Relaxed structures: BaSrTi2O6

The amount of N in BaSrTi2O6 was varied, by putting it in place of one O atom (site 4 of 4) in cells of 40, 20 and 10 atoms. In each cell the atoms and the lattice relaxed.

BaSrTi2O6 (Cm), relaxed in PBE (VASP):
{"group": "Cm", "cell": {"a": 5.67, "b": 5.65, "c": 8.009, "beta": 90.31}, "sites": [["Ba", "2a", 0.0009, 0, 0.999], ["O", "2a", 0.4829, 0, 0.507], ["O", "2a", 0.4894, 0, 0.0113], ["O", "4b", 0.2339, 0.252, 0.749], ["O", "4b", 0.235, 0.2524, 0.2645], ["Sr", "2a", 0.0077, 0, 0.4971], ["Ti", "2a", 0.0109, 0.5, 0.7386], ["Ti", "2a", 0.0127, 0.5, 0.249]]}

N substituting for O (site 4 of 4) in BaSrTi2O6 (Cm), 4.17% N, spin-polarized, relaxed in PBE (VASP):
40
Lattice="5.696 5.675 0.0038 -5.696 5.675 -0.0038 5.6689 0 7.9764" pbc="T T T"
Ba 2.856 2.877 0.01
N -2.89 5.675 0.032
Ba 0.016 5.675 0.011
Ba 5.696 5.675 0.012
Ba 2.856 8.473 0.01
O -0.077 2.836 0.065
O 2.784 5.675 0.054
O -0.077 8.514 0.065
Ti 0.076 2.837 2.003
Ti -2.771 5.675 2.045
Ti 2.929 5.675 2.047
Ti 0.076 8.513 2.003
O 1.328 1.438 2.092
O 1.32 4.234 2.081
O -1.529 4.266 2.104
O 4.175 4.274 2.097
O -1.529 7.084 2.104
O 1.32 7.116 2.081
O 4.175 7.076 2.097
O 1.328 9.912 2.092
Sr 2.888 2.842 3.99
O 5.58 2.838 4.031
Sr 0.057 5.675 3.987
O 2.703 5.675 3.995
Sr 5.746 5.675 3.993
Sr 2.888 8.508 3.99
O 5.58 8.512 4.031
O 8.399 5.675 4.059
Ti 5.753 2.837 5.917
O 4.154 4.265 5.943
Ti 2.911 5.675 5.941
Ti 8.605 5.675 5.941
O 4.154 7.085 5.943
Ti 5.753 8.513 5.917
O 4.157 1.403 5.96
O 1.31 4.235 5.953
O 6.999 4.236 5.973
O 1.31 7.115 5.953
O 6.999 7.114 5.973
O 4.157 9.947 5.96

N substituting for O (site 4 of 4) in BaSrTi2O6 (Cm), 8.33% N, spin-polarized, relaxed in PBE (VASP):
20
Lattice="0 5.6721 0 -5.6991 0 -0.0115 2.8331 2.836 7.9925" pbc="T T T"
Ba -2.841 2.836 0.017
O -0.071 2.836 0.024
N -2.913 5.672 0.017
Ba 0.005 5.672 0.023
O -4.37 1.435 2.078
O -1.521 1.4 2.083
Ti 0.078 2.836 2.06
O -4.37 4.237 2.078
O -1.521 4.272 2.083
Ti -2.774 5.672 2.065
Sr -2.798 2.836 4.012
O -0.132 2.836 3.986
O -2.982 5.672 4.042
Sr 0.051 5.672 4.015
O 1.32 4.236 5.949
O -1.528 4.271 5.944
O -1.528 7.073 5.944
O 1.32 7.109 5.949
Ti 0.068 2.836 5.962
Ti -2.779 5.672 5.966

N substituting for O (site 4 of 4) in BaSrTi2O6 (Cm), 16.7% N, spin-polarized, relaxed in PBE (VASP):
10
Lattice="2.848 -2.8371 0.0057 2.848 2.8371 0.0057 -0.0163 0 8.0379" pbc="T T T"
N 2.782 0 0.029
Ba 5.692 0 0.035
O 4.182 -1.402 2.106
Ti 2.918 0 2.088
O 4.182 1.402 2.106
Sr 0.051 0 4.042
O 2.715 0 4.048
O 4.174 -1.402 5.995
Ti 2.91 0 6.008
O 4.174 1.402 5.995
